Crystal record: Rh2CoNi2Al5 (C2/m)

The starting structure is that of NiAl (Pm-3m), with 2/5 of the Ni replaced by Rh and 1/5 of the Ni replaced by Co in one ordered arrangement.

The geometry is from PBEsol (VASP, 450 eV cutoff) under symmetry constraints. Values from the machine-learned potential PET-OMat-S follow a separate relaxation.

Computing times, on virtual CPUs of a shared server
Method | k-points | One run
PBEsol (VASP) | 8×8×6 | 3.6 min on 2 CPUs
PET-OMat-S | n/a | under 1 s on 1 CPU
One run is the wall time to compute the 10-atom cell from scratch, at fixed geometry with those k-points, plus any analysis of its bands, orbitals and charges, which differs between methods.

The density of states is a broadened average over interpolated bands, and can be 20% or more from the value at the Fermi level itself. The properties listed below are for a state with no moment on Co or Ni.

The crystal is monoclinic (C2/m). Its primitive cell in JSON:
{"lattice_angstrom": [[6.027, -2.0798, 0.0787], [6.027, 2.0798, 0.0787], [-1.2774, 0.0, 4.8897]], "species": ["Al", "Al", "Al", "Al", "Al", "Co", "Ni", "Ni", "Rh", "Rh"], "fractional": [[0.3006, 0.3006, 0.7174], [0.6994, 0.6994, 0.2826], [0.1024, 0.1024, 0.9018], [0.5, 0.5, 0.5], [0.8976, 0.8976, 0.0982], [0.5, 0.5, 0.0], [0.3045, 0.3045, 0.2173], [0.6955, 0.6955, 0.7827], [0.8989, 0.8989, 0.6058], [0.1011, 0.1011, 0.3942]]}

At 0 K, PBEsol finds no imaginary vibration at the zone centre.

Property | Method and value
Formation energy (eV/atom) | PBEsol gives −0.796, PET-OMat-S gives −0.779
Volume per atom (Å³) | PBEsol gives 12.30, PET-OMat-S gives 12.65
Bulk modulus (GPa) | PET-OMat-S gives 170
Density of states at E_F (states/eV per atom) | PBEsol gives 0.46
Highest phonon at Γ (cm⁻¹) | PBEsol gives 381, PET-OMat-S gives 358

It has no band gap in PBEsol, and the states at the Fermi level are mainly Ni d, Rh d and Co d.